Relaxed structures: Cu2ZnSnS4

In Cu2ZnSnS4, one S atom in 16 was replaced by C or Si. All runs used one cell of 32 atoms, in which the atoms and the lattice relaxed.

C substituting for S in Cu2ZnSnS4 (I-4), 1 in 16, spin-polarized, relaxed in r2SCAN:
32
Lattice="-5.4375 -5.3206 -0.046 5.4374 -5.3205 -0.0465 -0.0006 -5.2284 10.6378" pbc="T T T"
Cu 0.016 -5.37 -0.028
S 4.072 -6.404 1.085
S 1.397 -9.357 1.178
S -1.437 -6.605 1.231
S 1.394 -4.051 1.233
Sn -0.002 -7.978 2.616
Cu -2.707 -5.287 2.605
Cu 2.747 -5.301 2.597
Sn 0.024 -2.554 2.56
S -1.426 -9.374 4.029
S -3.99 -6.575 4
S 1.446 -6.562 3.984
S -1.429 -3.938 3.96
Zn 0.033 -10.678 5.35
Cu -2.705 -7.944 5.301
Cu 2.721 -7.93 5.29
Zn -0.013 -5.264 5.286
S -4.114 -9.206 6.589
S 1.305 -9.186 6.575
S -1.36 -6.624 6.585
S -1.288 -12.151 6.664
Cu 0.015 -7.856 7.93
Sn -2.687 -10.613 7.956
Sn 2.828 -10.427 8.065
Cu -0.129 -13.581 8.212
S 1.263 -11.944 9.243
S -1.273 -9.184 9.319
C 3.999 -9.172 9.321
S 1.274 -6.601 9.383
Cu -0.125 -15.542 10.192
Zn 2.723 -13.154 10.541
Zn 2.852 -8.049 10.467

C substituting for S in Cu2ZnSnS4 (I-4), 1 in 16, spin-polarized, relaxed in PBEsol:
32
Lattice="-5.3851 -5.2852 -0.0421 5.3838 -5.2839 -0.0429 -0.0014 -5.2 10.5808" pbc="T T T"
Cu 0.017 -5.331 -0.028
S 4.028 -6.338 1.071
S 1.388 -9.312 1.159
S -1.435 -6.536 1.216
S 1.394 -4.042 1.217
Sn 0.012 -2.545 2.55
Sn -0.005 -7.923 2.606
Cu -2.697 -5.256 2.589
Cu 2.724 -5.264 2.582
S -1.439 -9.319 4.021
S -3.936 -6.529 3.991
S 1.459 -6.512 3.973
S -1.446 -3.936 3.953
Zn 0.025 -10.607 5.325
Cu -2.686 -7.897 5.282
Cu 2.694 -7.884 5.27
Zn -0.016 -5.24 5.258
S 1.282 -9.111 6.541
S -1.267 -12.093 6.622
S -4.093 -9.129 6.552
S -1.341 -6.608 6.552
Sn -2.664 -10.548 7.919
Cu 0.017 -7.81 7.899
Sn 2.81 -10.355 8.034
Cu -0.112 -13.486 8.144
S 1.223 -11.878 9.195
S -1.24 -9.118 9.281
C 3.989 -9.104 9.28
S 1.235 -6.57 9.349
Cu -0.107 -15.449 10.169
Zn 2.833 -7.996 10.413
Zn 2.695 -13.064 10.486

Si substituting for S in Cu2ZnSnS4 (I-4), 1 in 16, relaxed in r2SCAN:
32
Lattice="-5.4188 -5.4074 -0.0473 5.4026 -5.3912 -0.0371 0.0021 -5.3155 10.8721" pbc="T T T"
Zn -2.658 -8.122 -0.054
Cu -5.261 -5.426 0.005
Cu -0.009 -5.417 -0.034
S 4.003 -6.607 1.216
S 1.429 -9.46 1.296
S -1.442 -6.6 1.326
S 1.351 -4.09 1.275
Cu 2.668 -5.383 2.648
Sn -0.048 -8.063 2.676
Sn -0.043 -2.687 2.701
Cu -2.724 -5.357 2.763
S -1.472 -9.508 4.032
S -4.039 -6.702 4.075
S 1.402 -6.677 4.065
S -1.465 -4.039 4.158
Cu -2.735 -8.095 5.339
Zn -0.033 -10.786 5.384
Cu 2.63 -8.062 5.425
Zn -0.054 -5.432 5.414
S -4.094 -9.402 6.641
S -1.365 -12.237 6.707
S 1.235 -9.363 6.697
S -1.395 -6.823 6.687
Cu 0.142 -13.411 7.997
Sn -2.711 -10.759 8.128
Sn 2.813 -10.615 8.135
Cu -0.034 -8.033 8.091
S 1.257 -12.079 9.461
S -1.306 -9.341 9.522
S 1.247 -6.761 9.53
Si 4.378 -9.219 9.614
Zn 2.683 -13.364 10.763

Si substituting for S in Cu2ZnSnS4 (I-4), 1 in 16, relaxed in PBEsol:
32
Lattice="-5.3732 -5.3662 -0.0449 5.3615 -5.3545 -0.0335 0.0055 -5.2826 10.8067" pbc="T T T"
Zn -2.639 -8.047 -0.051
Cu -5.206 -5.404 0.023
Cu -0.006 -5.376 -0.031
S 3.964 -6.539 1.202
S 1.437 -9.415 1.282
S -1.436 -6.529 1.308
S 1.359 -4.083 1.253
Cu 2.649 -5.347 2.634
Sn -0.048 -8.012 2.66
Cu -2.699 -5.32 2.749
Sn -0.046 -2.675 2.683
S -1.481 -9.452 4.022
S 1.413 -6.625 4.049
S -3.984 -6.648 4.059
S -1.474 -4.025 4.15
Cu -2.713 -8.039 5.31
Zn -0.029 -10.712 5.355
Cu 2.606 -8.011 5.394
Zn -0.054 -5.402 5.384
S -4.07 -9.32 6.595
S -1.378 -6.796 6.649
S -1.347 -12.171 6.655
S 1.22 -9.282 6.66
Cu 0.152 -13.3 7.928
Cu -0.035 -7.982 8.047
Sn -2.681 -10.681 8.084
Sn 2.806 -10.532 8.101
S 1.231 -12.004 9.413
S -1.265 -9.267 9.48
S 1.22 -6.73 9.476
Si 4.387 -9.142 9.579
Zn 2.669 -13.27 10.7
